Crystal record: NbHf2TiO8 (P-1)

This crystal was modelled from NbTi3O8 (C2/m; itself made from TiO2 by substitution) by replacing 66.7% of the Ti by Hf in an ordered pattern.

Method
PBE: plane-wave DFT (VASP), gave the structure
MACE-MPA-0: machine-learned potential, relaxed for itself

Computing times, on virtual CPUs of a shared server
Method | k-points | One run
PBE (VASP) | 7×7×7 | 3.6 min on 16 CPUs
MACE-MPA-0 | n/a | under 1 s on 1 CPU
One run is the wall time to compute the 12-atom cell from scratch, at fixed geometry with those k-points, plus any analysis of its bands, orbitals and charges, which differs between methods.

PBE often misses the gap of magnetic compounds like this one. The spins were started parallel, and another order may lie lower.

Properties
Method | Formation energy (eV/atom) | Spin moment per atom (μB) | Volume per atom (Å³) | Bulk modulus (GPa)
PBE | −3.146 | 0.08 | 12.07 | n/a
MACE-MPA-0 | −3.289 | n/a | 12.18 | 195

It has no band gap in PBE, and the states at the Fermi level are mainly Ti d and Nb d.

Stability
At 0 K, MACE-MPA-0 finds it unstable, with imaginary vibration at the zone centre (down to 90i cm⁻¹). Its PBE energy of mixing from NbTi3O8 and NbHf3O8 in the C2/m structure is −5 meV/atom.

Structure
The crystal is triclinic (P-1). Its primitive cell in fractional coordinates:
a, b, c = 5.751, 5.719, 4.805 Å; α, β, γ = 89.45°, 89.64°, 66.38°
O 0.8551 0.344 0.6901
O 0.6445 0.6608 0.1885
O 0.3555 0.3392 0.8115
O 0.6632 0.1454 0.299
O 0.3368 0.8546 0.701
O 0.1601 0.1441 0.2017
O 0.8399 0.8559 0.7983
O 0.1449 0.656 0.3099
Hf 0.5 0.5 0.5
Hf 0 0.5 0
Ti 0.5 0 0
Nb 0 0 0.5